Monoclinic In5Al2GaSe8 from first principles

In5Al2GaSe8 was built from In5Ga3Te8 (C2; itself made from InTe by substitution) by replacing 66.7% of the Ga by Al in an ordered pattern, then replacing Te by Se.

VASP relaxed the cell in r2SCAN, with PBE PAW potentials (Al, Ga_d, Se, In_d), a 450 eV cutoff, Gaussian smearing of 0.02 eV. That geometry also served for the hybrid PBE0 (VASP). A copy was also relaxed with PBEsol (Quantum ESPRESSO).

Computing times, on virtual CPUs of a shared Intel Xeon server
Method | k-points | One run
r2SCAN (VASP) | 4×4×2 | not given
r2SCAN (GPAW) | 4×4×2 | 12 min on 8 CPUs
PBEsol (Quantum ESPRESSO) | 4×4×2 | not given
mBJ (VASP) | 4×4×2 | not given
PBE0 (VASP) | 2×2×1 | not given
One run is the wall time to compute the 16-atom cell from scratch, at fixed geometry with those k-points, plus any analysis of its bands, orbitals and charges, which differs between methods.

The PBE0 k-mesh misses a band edge, which was reached by a step of 0.60 eV along the r2SCAN bands.

Method | Band gap (eV) | Formation energy (eV/atom) | Volume per atom (Å³)
r2SCAN | 0.10 | −0.670 | 26.86
PBE0 | 1.03 | n/a | n/a
PBEsol | 0.00 | −0.518 | 25.34

At 0 K, the machine-learned potential PET-OMat-S finds a vibration that is very soft or unstable.

The crystal is monoclinic (C2). Its primitive cell in extended XYZ format, in Å:
16
Lattice="5.7483 -3.2423 -0.0053 5.7483 3.2423 -0.0053 -0.0148 0 11.5277" pbc="T T T"
Ga 5.748 -0.501 -0.005
Al 8.607 -1.611 2.802
Al 2.875 -1.611 8.715
In 5.748 2.431 -0.005
In 2.873 -1.61 2.857
In 5.741 0.632 5.759
In 5.741 -2.69 5.759
In 8.609 -1.61 8.66
Se 8.574 -0.156 4.737
Se 0.953 0.154 2.782
Se 4.768 0.159 2.851
Se 8.637 -0.115 0.922
Se 2.845 -0.115 10.595
Se 6.714 0.159 8.666
Se 10.529 0.154 8.735
Se 2.908 -0.156 6.78